Relaxed structures: Ta4NbWCN5

A uniaxial stress strained Ta4NbWCN5 along [010]. Positive strain is tensile. Indices refer to the conventional cell of the ordered crystal (Pm). The atoms and the rest of the lattice relaxed, so that the only stress is the imposed one.

Ta4NbWCN5 (Pm), +0.75% uniaxial strain along [010], relaxed in PBE (VASP):
{"group": "Pm", "cell": {"a": 5.204, "b": 2.935, "c": 9.11, "beta": 90.01}, "sites": [["C", "1a", 0.384, 0, 0.0005], ["N", "1a", 0.3031, 0, 0.3057], ["N", "1a", 0.3036, 0, 0.6935], ["N", "1a", 0.8087, 0, 0.1946], ["N", "1a", 0.813, 0, 0.8052], ["N", "1a", 0.8926, 0, 0.5001], ["Nb", "1b", 0.4989, 0.5, 0.834], ["Ta", "1a", 0.4995, 0, 0.5001], ["Ta", "1b", 0.0007, 0.5, 0.3343], ["Ta", "1b", 0.0027, 0.5, 0.6658], ["Ta", "1b", 0.4971, 0.5, 0.1664], ["W", "1a", 0.9962, 0, 0.9998]]}

Ta4NbWCN5 (Pm), +1.5% uniaxial strain along [010], relaxed in PBE (VASP):
{"group": "Pm", "cell": {"a": 5.195, "b": 2.957, "c": 9.097, "beta": 90.01}, "sites": [["C", "1a", 0.3842, 0, 0.0006], ["N", "1a", 0.303, 0, 0.3057], ["N", "1a", 0.3035, 0, 0.6935], ["N", "1a", 0.8086, 0, 0.1947], ["N", "1a", 0.8129, 0, 0.8051], ["N", "1a", 0.8929, 0, 0.5001], ["Nb", "1b", 0.4988, 0.5, 0.834], ["Ta", "1a", 0.4995, 0, 0.5001], ["Ta", "1b", 0.0008, 0.5, 0.3343], ["Ta", "1b", 0.0028, 0.5, 0.6658], ["Ta", "1b", 0.497, 0.5, 0.1664], ["W", "1a", 0.9961, 0, 0.9998]]}

Ta4NbWCN5 (Pm), +2.25% uniaxial strain along [010], relaxed in PBE (VASP):
{"group": "Pm", "cell": {"a": 5.187, "b": 2.979, "c": 9.085, "beta": 90.01}, "sites": [["C", "1a", 0.3844, 0, 0.0006], ["N", "1a", 0.3029, 0, 0.3056], ["N", "1a", 0.3034, 0, 0.6936], ["N", "1a", 0.8085, 0, 0.1948], ["N", "1a", 0.8129, 0, 0.8049], ["N", "1a", 0.8931, 0, 0.5001], ["Nb", "1b", 0.4988, 0.5, 0.834], ["Ta", "1a", 0.4995, 0, 0.5001], ["Ta", "1b", 0.0008, 0.5, 0.3343], ["Ta", "1b", 0.0028, 0.5, 0.6658], ["Ta", "1b", 0.4969, 0.5, 0.1664], ["W", "1a", 0.9959, 0, 0.9998]]}

Ta4NbWCN5 (Pm), +2.25% uniaxial strain along [010], other dimensions held, relaxed in PBE (VASP):
{"group": "Pm", "cell": {"a": 5.212, "b": 2.979, "c": 9.123, "beta": 90.0}, "sites": [["C", "1a", 0.3837, 0, 0.0006], ["N", "1a", 0.3031, 0, 0.3059], ["N", "1a", 0.3036, 0, 0.6932], ["N", "1a", 0.8088, 0, 0.1945], ["N", "1a", 0.8135, 0, 0.8053], ["N", "1a", 0.8924, 0, 0.5001], ["Nb", "1b", 0.4988, 0.5, 0.8341], ["Ta", "1a", 0.4995, 0, 0.5001], ["Ta", "1b", 0.0008, 0.5, 0.3343], ["Ta", "1b", 0.0029, 0.5, 0.6658], ["Ta", "1b", 0.4968, 0.5, 0.1664], ["W", "1a", 0.9961, 0, 0.9998]]}
